Crystal record: RuFeO3 (R3m)

RuFeO3 was derived from BiFeO3 (R3m) by replacing Bi by Ru.

Method
We optimised the atoms and lattice with plane-wave PBE in VASP, keeping the symmetry. For comparison we relaxed it with the machine-learned potential PET-OMat-S.

Computing times, on virtual CPUs of a shared server
Method | k-points | One run
PBE (VASP) | 7×7×7 | 4.5 min on 4 CPUs
PET-OMat-S | n/a | under 1 s on 1 CPU
One run is the wall time to compute the 10-atom cell from scratch, at fixed geometry with those k-points, plus any analysis of its bands, orbitals and charges, which differs between methods.

A machine-learned potential finds that this structure, once disturbed, distorts and gains at least 502 meV per atom. The density of states is a broadened average over interpolated bands, and can be 20% or more from the value at the Fermi level itself. PBE often misses the gap of magnetic compounds like this one. Bulk RuFeO3 was computed with one antiparallel order, which can lower its symmetry. At its relaxed geometry under PBE, the parallel order ends about 90 meV per magnetic atom higher, and no other order was tried.

Properties
Property | Method and value
Formation energy (eV/atom) | PBE gives −0.535
Volume per atom (Å³) | PBE gives 12.85, PET-OMat-S gives 13.01
Density of states within 0.4 eV of E_F (states/eV per atom) | PBE gives 0.77

It has no band gap in PBE, and the states at the Fermi level are mainly Ru d, Fe d and O p.

Stability
At 0 K, PET-OMat-S finds it unstable against strain.

Structure
data_RuFeO3
_symmetry_space_group_name_H-M 'R3m'
_symmetry_Int_Tables_number 160
_cell_length_a 5.467
_cell_length_b 5.467
_cell_length_c 7.445
_cell_angle_alpha 90
_cell_angle_beta 90
_cell_angle_gamma 120
loop_
_atom_site_label
_atom_site_fract_x
_atom_site_fract_y
_atom_site_fract_z
O1 0.346 0.173 0.0689
Fe1 0 0 0.9385
Ru1 0 0 0.5819